Relaxed structures from a DFT study of interstitial Au in Ge (Fd-3m)

They can include metastable forms, forms that only their symmetry keeps from distorting, and reference structures, such as a clean host or a free molecule. Many lattices were held, and may come from another functional.

A supercell with the defect (1 Au and 64 Ge atoms, charge +1), relaxed in r2SCAN:
65
Lattice="0 0 11.3609 0 -11.3609 0 11.3609 0 0" pbc="T T T"
Ge 6.43 -10.688 0.673
Ge 3.57 -7.828 0.712
Ge 9.222 -7.788 0.715
Ge 0.759 -5.017 0.676
Ge 3.53 -2.12 0.715
Ge 0.745 -10.552 0.808
Ge 6.295 -5 0.809
Ge 9.301 -2.194 0.873
Ge 5.003 -9.262 2.096
Ge 2.153 -6.41 2.136
Ge 7.805 -6.39 2.147
Ge 2.132 -0.703 2.147
Ge 10.616 -9.18 2.179
Ge 10.747 -3.646 2.163
Ge 4.924 -3.511 2.18
Ge 7.821 -0.715 2.162
Ge 3.571 -10.648 3.531
Ge 6.388 -7.829 3.53
Ge 9.223 -10.645 3.572
Ge 0.715 -7.788 3.573
Ge 3.531 -4.973 3.573
Ge 9.238 -4.984 3.552
Ge 0.726 -2.136 3.551
Ge 6.389 -2.118 3.572
Ge 2.152 -9.227 4.95
Ge 7.805 -9.214 4.969
Ge 4.969 -6.411 4.95
Ge 10.654 -6.37 4.991
Ge 2.111 -3.552 4.99
Ge 7.821 -3.553 4.952
Ge 4.957 -0.701 4.971
Ge 10.657 -0.718 4.951
Ge 0.759 -10.686 6.344
Ge 6.427 -5.016 6.345
Ge 6.295 -10.551 6.359
Ge 3.53 -7.789 6.387
Ge 9.236 -7.807 6.374
Ge 0.678 -4.936 6.425
Ge 3.549 -2.135 6.374
Ge 9.223 -2.12 6.361
Ge 7.743 -0.641 7.648
Ge 10.747 -9.196 7.713
Ge 4.936 -3.644 7.713
Ge 4.924 -9.18 7.848
Ge 2.112 -6.371 7.809
Ge 7.822 -6.408 7.809
Ge 10.613 -3.509 7.849
Ge 2.151 -0.719 7.808
Ge 3.532 -10.646 9.241
Ge 9.302 -10.486 9.166
Ge 0.726 -7.809 9.224
Ge 6.389 -7.789 9.243
Ge 3.55 -4.985 9.224
Ge 9.225 -4.999 9.239
Ge 6.227 -2.197 9.164
Ge 0.742 -2.122 9.24
Au 8.521 -1.419 9.941
Ge 7.82 -9.199 10.645
Ge 10.657 -6.409 10.642
Ge 2.151 -3.555 10.642
Ge 4.94 -0.717 10.644
Ge 2.132 -9.214 10.657
Ge 4.957 -6.389 10.659
Ge 7.744 -3.713 10.718
Ge 10.817 -0.64 10.719

A supercell with the defect (1 Au and 216 Ge atoms, charge +1), relaxed in r2SCAN:
217
Lattice="0 0 17.0413 0 -17.0413 0 17.0413 0 0" pbc="T T T"
Ge 12.095 -16.355 0.686
Ge 6.386 -16.325 0.716
Ge 3.563 -13.475 0.717
Ge 9.237 -13.496 0.709
Ge 14.909 -13.465 0.719
Ge 6.398 -10.658 0.713
Ge 0.714 -10.649 0.71
Ge 12.067 -10.645 0.715
Ge 3.565 -7.824 0.708
Ge 9.215 -7.823 0.716
Ge 14.909 -7.818 0.713
Ge 0.749 -5.009 0.684
Ge 6.389 -4.974 0.71
Ge 3.559 -2.128 0.712
Ge 9.204 -2.127 0.718
Ge 0.765 -16.24 0.802
Ge 11.98 -5.024 0.801
Ge 14.975 -2.191 0.88
Ge 4.971 -14.904 2.138
Ge 10.665 -14.924 2.117
Ge 2.131 -12.064 2.136
Ge 7.816 -12.075 2.133
Ge 13.486 -12.056 2.142
Ge 4.978 -9.237 2.134
Ge 10.644 -9.23 2.137
Ge 16.332 -9.231 2.134
Ge 2.15 -6.409 2.134
Ge 7.804 -6.39 2.135
Ge 4.973 -3.55 2.134
Ge 7.798 -0.703 2.142
Ge 16.307 -14.871 2.17
Ge 13.491 -6.41 2.153
Ge 16.423 -3.64 2.184
Ge 10.612 -3.524 2.169
Ge 2.152 -0.709 2.153
Ge 13.492 -0.709 2.169
Ge 9.237 -16.332 3.545
Ge 12.073 -13.496 3.545
Ge 3.563 -16.324 3.566
Ge 14.909 -16.323 3.577
Ge 0.715 -13.471 3.571
Ge 6.395 -13.489 3.552
Ge 9.23 -10.654 3.552
Ge 3.555 -10.65 3.553
Ge 14.912 -10.646 3.557
Ge 0.715 -7.816 3.55
Ge 6.391 -7.814 3.553
Ge 12.065 -7.822 3.565
Ge 3.557 -4.975 3.55
Ge 9.212 -4.974 3.569
Ge 14.912 -4.992 3.571
Ge 0.733 -2.13 3.572
Ge 6.387 -2.13 3.557
Ge 12.064 -2.127 3.576
Ge 2.131 -14.906 4.978
Ge 7.817 -14.908 4.966
Ge 13.486 -14.9 4.985
Ge 4.973 -12.069 4.972
Ge 10.649 -12.076 4.965
Ge 16.33 -12.056 4.986
Ge 2.133 -9.23 4.975
Ge 7.81 -9.232 4.972
Ge 13.489 -9.234 4.979
Ge 4.971 -6.393 4.974
Ge 10.646 -6.39 4.977
Ge 16.338 -6.405 4.983
Ge 2.146 -3.556 4.983
Ge 13.494 -3.552 4.978
Ge 7.797 -3.548 4.985
Ge 4.975 -0.707 4.98
Ge 10.641 -0.703 4.984
Ge 16.334 -0.711 4.979
Ge 0.714 -16.331 6.392
Ge 6.398 -16.328 6.383
Ge 12.066 -16.326 6.396
Ge 3.555 -13.488 6.391
Ge 9.23 -13.489 6.387
Ge 14.912 -13.484 6.395
Ge 6.391 -10.65 6.391
Ge 12.069 -10.658 6.383
Ge 0.714 -10.643 6.399
Ge 3.552 -7.811 6.393
Ge 9.228 -7.814 6.391
Ge 14.913 -7.819 6.394
Ge 0.717 -4.976 6.39
Ge 6.383 -4.973 6.398
Ge 12.071 -4.973 6.392
Ge 3.56 -2.131 6.394
Ge 9.225 -2.13 6.395
Ge 14.914 -2.132 6.394
Ge 4.979 -14.907 7.804
Ge 10.644 -14.904 7.811
Ge 16.332 -14.907 7.809
Ge 2.133 -12.066 7.811
Ge 7.81 -12.069 7.809
Ge 13.489 -12.062 7.807
Ge 4.971 -9.23 7.811
Ge 10.647 -9.238 7.803
Ge 16.334 -9.223 7.818
Ge 2.131 -6.391 7.815
Ge 7.807 -6.392 7.811
Ge 13.49 -6.397 7.806
Ge 4.963 -3.552 7.818
Ge 16.336 -3.555 7.806
Ge 10.648 -3.55 7.809
Ge 2.137 -0.709 7.806
Ge 7.802 -0.708 7.807
Ge 13.489 -0.707 7.807
Ge 3.565 -16.333 9.217
Ge 9.215 -16.325 9.218
Ge 14.909 -16.329 9.223
Ge 0.715 -13.491 9.225
Ge 6.391 -13.488 9.227
Ge 12.065 -13.476 9.219
Ge 9.228 -10.65 9.227
Ge 3.552 -10.649 9.23
Ge 14.913 -10.647 9.222
Ge 0.712 -7.805 9.236
Ge 6.389 -7.811 9.23
Ge 12.073 -7.825 9.216
Ge 3.545 -4.972 9.236
Ge 9.231 -4.975 9.224
Ge 14.917 -4.981 9.217
Ge 0.721 -2.136 9.217
Ge 6.387 -2.132 9.221
Ge 12.069 -2.128 9.223
Ge 2.15 -14.907 10.632
Ge 13.49 -14.888 10.631
Ge 4.971 -12.067 10.649
Ge 16.338 -12.058 10.636
Ge 2.131 -9.227 10.65
Ge 7.807 -9.231 10.649
Ge 13.49 -9.235 10.645
Ge 4.966 -6.391 10.65
Ge 10.647 -6.41 10.631
Ge 7.798 -3.556 10.635
Ge 13.494 -3.558 10.625
Ge 4.975 -0.71 10.645
Ge 10.628 -0.709 10.63
Ge 16.339 -0.712 10.625
Ge 7.804 -14.906 10.651
Ge 10.646 -12.064 10.651
Ge 16.33 -6.384 10.657
Ge 2.124 -3.549 10.657
Ge 0.749 -16.356 12.032
Ge 11.98 -16.24 12.017
Ge 14.912 -13.47 12.048
Ge 12.096 -5.009 12.031
Ge 9.209 -2.13 12.048
Ge 14.911 -2.13 12.032
Ge 6.389 -16.331 12.067
Ge 3.557 -13.491 12.067
Ge 9.212 -13.472 12.067
Ge 0.717 -10.651 12.065
Ge 6.383 -10.643 12.068
Ge 12.071 -10.649 12.068
Ge 3.545 -7.805 12.069
Ge 9.231 -7.817 12.066
Ge 14.917 -7.825 12.06
Ge 0.696 -4.956 12.085
Ge 6.391 -4.977 12.064
Ge 3.564 -2.136 12.06
Ge 13.428 -0.648 13.321
Ge 16.423 -14.856 13.4
Ge 10.596 -3.641 13.399
Ge 4.973 -14.907 13.492
Ge 10.612 -14.872 13.517
Ge 2.146 -12.058 13.485
Ge 7.797 -12.056 13.494
Ge 13.494 -12.063 13.489
Ge 4.963 -9.224 13.489
Ge 10.648 -9.232 13.492
Ge 16.336 -9.235 13.486
Ge 2.124 -6.384 13.492
Ge 7.798 -6.406 13.485
Ge 13.494 -6.416 13.483
Ge 4.976 -3.555 13.486
Ge 16.308 -3.526 13.515
Ge 2.157 -0.712 13.484
Ge 7.803 -0.712 13.489
Ge 11.899 -2.193 14.849
Ge 3.559 -16.329 14.914
Ge 9.204 -16.323 14.914
Ge 14.976 -16.16 14.85
Ge 0.733 -13.469 14.911
Ge 6.387 -13.484 14.911
Ge 12.064 -13.465 14.914
Ge 3.56 -10.647 14.91
Ge 9.225 -10.646 14.911
Ge 14.914 -10.647 14.909
Ge 0.721 -7.824 14.905
Ge 6.387 -7.819 14.909
Ge 12.069 -7.818 14.913
Ge 3.564 -4.981 14.905
Ge 9.21 -4.993 14.91
Ge 14.911 -5.009 14.911
Ge 0.75 -2.13 14.911
Ge 6.387 -2.132 14.909
Au 14.201 -1.419 15.622
Ge 2.152 -14.888 16.332
Ge 7.798 -14.9 16.338
Ge 13.492 -14.872 16.332
Ge 4.975 -12.062 16.334
Ge 10.641 -12.057 16.338
Ge 16.334 -12.063 16.33
Ge 2.137 -9.235 16.332
Ge 7.802 -9.234 16.333
Ge 13.489 -9.234 16.334
Ge 4.975 -6.396 16.331
Ge 10.628 -6.411 16.332
Ge 16.339 -6.416 16.329
Ge 2.157 -3.557 16.329
Ge 7.803 -3.552 16.329
Ge 4.975 -0.706 16.335
Ge 10.611 -0.71 16.332
Ge 13.427 -3.72 16.393
Ge 16.503 -0.646 16.394

A supercell with the defect (1 Au and 64 Ge atoms, charge +1), relaxed in HSE06 with r2SCAN's correction to the forces for the k-mesh:
65
Lattice="0 0 11.3504 0 -11.3504 0 11.3504 0 0" pbc="T T T"
Ge 6.426 -10.681 0.669
Ge 3.568 -7.822 0.712
Ge 9.215 -7.783 0.714
Ge 0.759 -5.014 0.674
Ge 3.529 -2.119 0.713
Ge 0.747 -10.542 0.808
Ge 6.289 -4.998 0.808
Ge 9.296 -2.196 0.872
Ge 5 -9.255 2.094
Ge 2.151 -6.405 2.133
Ge 7.798 -6.385 2.145
Ge 2.131 -0.703 2.145
Ge 10.607 -9.172 2.177
Ge 10.739 -3.644 2.164
Ge 4.919 -3.509 2.178
Ge 7.814 -0.717 2.157
Ge 3.568 -10.638 3.528
Ge 6.384 -7.823 3.527
Ge 9.228 -4.98 3.55
Ge 0.725 -2.133 3.549
Ge 9.215 -10.636 3.566
Ge 0.714 -7.78 3.57
Ge 3.527 -4.968 3.569
Ge 6.383 -2.117 3.567
Ge 2.151 -9.217 4.945
Ge 4.963 -6.405 4.945
Ge 7.813 -3.549 4.948
Ge 10.645 -0.717 4.948
Ge 7.799 -9.204 4.965
Ge 10.644 -6.362 4.987
Ge 2.109 -3.547 4.987
Ge 4.952 -0.701 4.965
Ge 0.759 -10.676 6.337
Ge 6.42 -5.013 6.337
Ge 6.288 -10.541 6.35
Ge 3.527 -7.781 6.381
Ge 9.229 -7.8 6.37
Ge 0.677 -4.93 6.42
Ge 3.546 -2.132 6.369
Ge 9.213 -2.117 6.357
Ge 7.732 -0.638 7.642
Ge 10.739 -9.186 7.706
Ge 4.93 -3.643 7.707
Ge 4.919 -9.172 7.841
Ge 2.109 -6.363 7.802
Ge 7.813 -6.401 7.801
Ge 10.602 -3.505 7.845
Ge 2.148 -0.717 7.801
Ge 3.529 -10.636 9.232
Ge 9.294 -10.478 9.153
Ge 0.726 -7.801 9.216
Ge 6.383 -7.783 9.233
Ge 3.546 -4.981 9.217
Ge 9.213 -4.993 9.232
Ge 6.223 -2.197 9.152
Ge 0.74 -2.118 9.233
Au 8.514 -1.417 9.932
Ge 2.131 -9.204 10.647
Ge 7.814 -9.192 10.633
Ge 4.952 -6.384 10.649
Ge 10.645 -6.402 10.632
Ge 2.148 -3.55 10.633
Ge 4.937 -0.718 10.632
Ge 7.735 -3.707 10.713
Ge 10.805 -0.638 10.713

A supercell with the defect (1 Au and 64 Ge atoms, charge +1), relaxed in PBEsol with r2SCAN's correction to the forces for the k-mesh:
65
Lattice="0 0 11.4023 0 -11.4023 0 11.4023 0 0" pbc="T T T"
Ge 6.465 -10.741 0.661
Ge 3.588 -7.864 0.715
Ge 9.25 -7.817 0.714
Ge 0.771 -5.047 0.665
Ge 3.541 -2.124 0.714
Ge 0.739 -10.58 0.822
Ge 6.304 -5.015 0.822
Ge 9.341 -2.214 0.87
Ge 5.032 -9.308 2.095
Ge 2.163 -6.439 2.142
Ge 10.642 -9.206 2.197
Ge 7.829 -6.411 2.153
Ge 10.799 -3.673 2.164
Ge 4.93 -3.516 2.197
Ge 2.135 -0.703 2.153
Ge 7.853 -0.727 2.162
Ge 3.588 -10.687 3.538
Ge 6.411 -7.864 3.538
Ge 9.25 -10.688 3.586
Ge 0.716 -7.814 3.589
Ge 3.538 -4.992 3.589
Ge 9.274 -5.004 3.56
Ge 0.728 -2.148 3.56
Ge 6.413 -2.124 3.586
Ge 2.163 -9.261 4.963
Ge 7.829 -9.249 4.991
Ge 4.985 -6.439 4.963
Ge 10.692 -6.389 5.014
Ge 2.113 -3.566 5.014
Ge 7.853 -3.564 4.966
Ge 4.973 -0.703 4.991
Ge 10.691 -0.727 4.966
Ge 0.771 -10.737 6.355
Ge 6.304 -10.58 6.387
Ge 3.538 -7.814 6.41
Ge 9.274 -7.842 6.399
Ge 6.461 -5.047 6.355
Ge 3.566 -2.148 6.399
Ge 9.25 -2.124 6.389
Ge 0.669 -4.945 6.457
Ge 10.799 -9.238 7.729
Ge 4.962 -3.673 7.729
Ge 7.763 -0.636 7.681
Ge 2.113 -6.389 7.837
Ge 7.853 -6.436 7.838
Ge 2.16 -0.727 7.838
Ge 4.93 -9.206 7.887
Ge 10.638 -3.512 7.89
Ge 9.341 -10.532 9.188
Ge 6.256 -2.214 9.188
Ge 3.541 -10.688 9.279
Ge 0.728 -7.842 9.255
Ge 6.413 -7.817 9.279
Ge 3.566 -5.004 9.255
Ge 9.25 -5.013 9.279
Ge 0.737 -2.124 9.279
Au 8.552 -1.425 9.977
Ge 2.135 -9.249 10.699
Ge 7.853 -9.24 10.675
Ge 4.973 -6.411 10.699
Ge 10.691 -6.436 10.675
Ge 2.16 -3.564 10.675
Ge 4.964 -0.727 10.675
Ge 7.763 -3.721 10.766
Ge 10.847 -0.636 10.766
